Relaxed structures: Pd5Te2

Films of Pd5Te2 were cut with (001), (100) or (110) faces. Each has the bulk's composition, and bare surfaces. The in-plane lattice was held at the bulk's, and all atoms relaxed.

Pd5Te2 (C2/m), relaxed in PBEsol:
{"group": "C2/m", "cell": {"a": 13.847, "b": 5.819, "c": 6.573, "beta": 116.35}, "sites": [["Pd", "4g", 0, 0.2489, 0], ["Pd", "4i", 0.0868, 0.5, 0.4223], ["Pd", "4i", 0.1276, 0, 0.8412], ["Pd", "8j", 0.227, 0.2519, 0.2646], ["Te", "4i", 0.1055, 0, 0.4024], ["Te", "4i", 0.1298, 0.5, 0.8634]]}

The (100) surface of Pd5Te2 (C2/m), 12.4 Å film, relaxed in r2SCAN:
28
Lattice="5.9223 0 0 0 6.5866 0 0 0 24.832" pbc="T T F"
Pd 1.528 2.57 6.761
Pd 4.394 2.57 6.761
Te 0 0.596 7.262
Te 2.961 4.6 7.675
Pd 0 4.648 7.94
Pd 2.961 0.603 8.264
Pd 1.486 2.761 9.464
Pd 4.436 2.761 9.464
Pd 0 0.407 9.883
Pd 2.961 5.051 10.358
Te 0 4.536 10.735
Te 2.961 1.142 10.917
Pd 1.554 3.039 12.355
Pd 4.368 3.039 12.355
Pd 1.407 6.186 12.477
Pd 4.516 6.186 12.477
Te 0 1.496 13.915
Te 2.961 4.689 14.097
Pd 0 4.173 14.474
Pd 2.961 2.231 14.949
Pd 1.475 6.463 15.368
Pd 4.447 6.463 15.368
Pd 0 2.035 16.568
Pd 2.961 4.576 16.892
Te 0 4.625 17.157
Te 2.961 2.042 17.57
Pd 1.433 0.068 18.071
Pd 4.489 0.068 18.071

The (100) surface of Pd5Te2 (C2/m), 12.4 Å film, relaxed in PBEsol:
28
Lattice="5.8187 0 0 0 6.5728 0 0 0 24.832" pbc="T T F"
Pd 1.491 2.602 6.795
Pd 4.327 2.602 6.795
Te 0 0.629 7.379
Te 2.909 4.614 7.723
Pd 0 4.667 7.984
Pd 2.909 0.621 8.282
Pd 1.461 2.761 9.479
Pd 4.358 2.761 9.479
Pd 0 0.435 9.978
Pd 2.909 5.039 10.375
Te 0 4.547 10.739
Te 2.909 1.132 10.934
Pd 1.519 3.047 12.335
Pd 4.299 3.047 12.335
Pd 1.39 6.158 12.497
Pd 4.429 6.158 12.497
Te 0 1.501 13.898
Te 2.909 4.658 14.093
Pd 0 4.166 14.457
Pd 2.909 2.198 14.854
Pd 1.449 6.444 15.353
Pd 4.37 6.444 15.353
Pd 0 2.011 16.55
Pd 2.909 4.538 16.848
Te 0 4.592 17.109
Te 2.909 2.003 17.453
Pd 1.418 0.031 18.037
Pd 4.401 0.031 18.037
